Crystal record: V4CoAs (P4/mcc)

The starting structure is that of Ta4FeP (P4/mcc), with Ta replaced by V, Fe replaced by Co, and P replaced by As.

Method
VASP relaxed the atoms and the lattice in PBE, with PBE PAW potentials (V_pv, Co, As), a 520 eV cutoff, Gaussian smearing of 0.1 eV and 5×5×6 k-points along the computed cell's own vectors. The spins are collinear and spin–orbit coupling is left out, so no moment has an orbital part. An atom's moment is the part within a sphere round it, so the atoms' moments needn't add up to the cell's.

Computing times, on virtual CPUs of a shared Intel Xeon server
Method | k-points | Work | Runs | Total CPU time
PBE (VASP) | 5×5×6 | 1 cell of 12 atoms, relaxed | 7 | 4.8 h
A total includes any relaxation, mostly from another method's geometry, and further runs for band edges, spin states, other properties or references, whose cells and meshes can differ.

The PBE formation energy is against the pure elements, each relaxed by the same method, and has no fitted corrections. In a test on known compounds, such values lay typically 0.05 eV per atom from measured enthalpies, and over 0.18 in one case of ten. It doesn't show whether the crystal is stable against other compounds.

Structure
The crystal is tetragonal, P4/mcc (No. 124), with a = 5.758 Å, c = 4.880 Å. These and the sites are of the conventional cell, and the computed one has 12 atoms.

Element | Site | Position | Spin moment in PBE (μB)
V | 8m | 0.1424, 0.3345, 0 | 0.00
Co | 2a | 0, 0, 1/4 | 0.00
As | 2c | 1/2, 1/2, 1/4 | 0.00

Results
Net spin moment of the 12-atom cell: PBE gives 0.00 μB
Formation energy: PBE gives −0.165 eV/atom
Volume: PBE gives 13.48 Å³ per atom

In PBE the state given has no atom with a moment of 0.1 μB or more, and no gap or one of under 0.1 eV. Its spins started with sizes of 2.5 μB on V and 2.5 μB on Co. The crystal was first relaxed from a start with parallel spins, and two other patterns of signs were then tried at that geometry. Both ended with much the same moments as the first. An order that wasn't tried may lie lower. The relaxation kept the symmetry of the atoms and their starting spins. Any distortions of under 0.02 Å were then averaged out.